Relaxed structures: Hf2RuNi

Biaxial strain was applied to Hf2RuNi in the (001) plane. Positive strain is tensile. The atoms and the rest of the lattice relaxed, so that the only stress is the imposed one.

Hf2RuNi (P4/mmm), -1% biaxial strain in the (001) plane, relaxed in PBEsol (Quantum ESPRESSO):
{"group": "P4/mmm", "cell": {"a": 3.137, "c": 6.442}, "sites": [["Hf", "2g", 0, 0, 0.2461], ["Ni", "1c", 0.5, 0.5, 0], ["Ru", "1d", 0.5, 0.5, 0.5]]}

Hf2RuNi (P4/mmm), +1% biaxial strain in the (001) plane, relaxed in PBEsol (Quantum ESPRESSO):
{"group": "P4/mmm", "cell": {"a": 3.201, "c": 6.311}, "sites": [["Hf", "2g", 0, 0, 0.2458], ["Ni", "1c", 0.5, 0.5, 0], ["Ru", "1d", 0.5, 0.5, 0.5]]}

Hf2RuNi (P4/mmm), +2% biaxial strain in the (001) plane, relaxed in PBEsol (Quantum ESPRESSO):
{"group": "P4/mmm", "cell": {"a": 3.232, "c": 6.245}, "sites": [["Hf", "2g", 0, 0, 0.2454], ["Ni", "1c", 0.5, 0.5, 0], ["Ru", "1d", 0.5, 0.5, 0.5]]}

Hf2RuNi (P4/mmm), +2% biaxial strain in the (001) plane, other dimensions held, relaxed in PBEsol (Quantum ESPRESSO):
{"group": "P4/mmm", "cell": {"a": 3.232, "c": 6.379}, "sites": [["Hf", "2g", 0, 0, 0.2465], ["Ni", "1c", 0.5, 0.5, 0], ["Ru", "1d", 0.5, 0.5, 0.5]]}
